Crystal record: AuCuMn2As2 (P-4m2)

The starting structure is that of CuMnAs (P4/nmm), with 1/2 of the Cu replaced by Au in one ordered arrangement.

Method
PBE: plane-wave DFT (VASP), gave the structure
PET-OMat-S: machine-learned potential, relaxed for itself

Computing times, on virtual CPUs of a shared server
Method | k-points | One run
PBE (VASP) | 10×10×5 | 3.5 min on 2 CPUs
PET-OMat-S | n/a | under 1 s on 1 CPU
One run is the wall time to compute the 6-atom cell from scratch, at fixed geometry with those k-points, plus any analysis of its bands, orbitals and charges, which differs between methods.

A machine-learned potential finds that this structure, once disturbed, distorts and gains at least 38 meV per atom. The density of states is a broadened average over interpolated bands, and can be 20% or more from the value at the Fermi level itself. The formation energy's elemental references include antiferromagnetic fcc Mn. Bulk AuCuMn2As2 was computed with parallel spins. At its relaxed geometry under PBE, the lower of two antiparallel starts ends within 15 meV per magnetic atom, so the true order is left open.

Structure
{"space_group": "P-4m2 (No. 115)", "abc_angstrom": [3.611, 3.611, 7.497], "angles": [90, 90, 90], "sites": [["Mn", "2g", 0, 0.5, 0.2069], ["Cu", "1c", 0.5, 0.5, 0.5], ["As", "2g", 0.5, 0, 0.1374], ["Au", "1d", 0, 0, 0.5]]}

Stability
At 0 K, PET-OMat-S finds it unstable against strain. In PBE it is unstable against its elements.

Properties
Method | Formation energy (eV/atom) | Spin moment per atom (μB) | Volume per atom (Å³) | Density of states at E_F (states/eV per atom)
PBE | 0.023 | 1.14 | 16.29 | 0.46
PET-OMat-S | 0.024 | n/a | 16.36 | n/a

It has no band gap in PBE.